Computed properties of Ga2Al2BP5 (R3m)

The starting structure is that of GaP (F-43m), with 2/5 of the Ga replaced by Al and 1/5 of the Ga replaced by B in one ordered arrangement.

Method
Structure relaxed by PBE in the program VASP. Also run on that structure: r2SCAN (VASP). Relaxed separately: the machine-learned potential PET-OMat-S+D3(BJ).

Computing times, on virtual CPUs of a shared server
Method | k-points | One run
PBE (VASP) | 8×8×8 | 3.4 min on 6 CPUs
r2SCAN (VASP) | 8×8×8 | 9.9 min on 8 CPUs
PET-OMat-S+D3(BJ) | n/a | under 1 s on 1 CPU
One run is the wall time to compute the 10-atom cell from scratch, at fixed geometry with those k-points, plus any analysis of its bands, orbitals and charges, which differs between methods.

The formation energy's elemental references include orthorhombic P.

Properties
Band gap (eV): PBE gives 0.77, r2SCAN gives 1.00
Formation energy (eV/atom): PBE gives −0.340, PET-OMat-S+D3(BJ) gives −0.322
Volume per atom (Å³): PBE gives 19.05, PET-OMat-S+D3(BJ) gives 18.44
Bulk modulus (GPa): PET-OMat-S+D3(BJ) gives 95

In PBE the gap is direct; the valence edge is mainly P p; the conduction edge is mainly B s and P s.

Stability
At 0 K, PET-OMat-S+D3(BJ) finds no imaginary vibration in a supercell of 40 atoms.

Structure
The crystal is trigonal (R3m). Its primitive cell in JSON:
{"lattice_angstrom": [[-1.8827, 3.261, 0.0], [-3.7655, 0.0, 0.0], [0.0, 2.174, 15.5172]], "species": ["B", "Al", "Al", "P", "P", "P", "P", "P", "Ga", "Ga"], "fractional": [[0.6031, 0.1985, 0.5954], [0.392, 0.804, 0.412], [0.1976, 0.4012, 0.2036], [0.1049, 0.9476, 0.8429], [0.9102, 0.5449, 0.6347], [0.6879, 0.156, 0.4681], [0.4938, 0.7531, 0.2592], [0.2993, 0.3504, 0.0509], [0.003, 0.9985, 0.9953], [0.8083, 0.5959, 0.7878]]}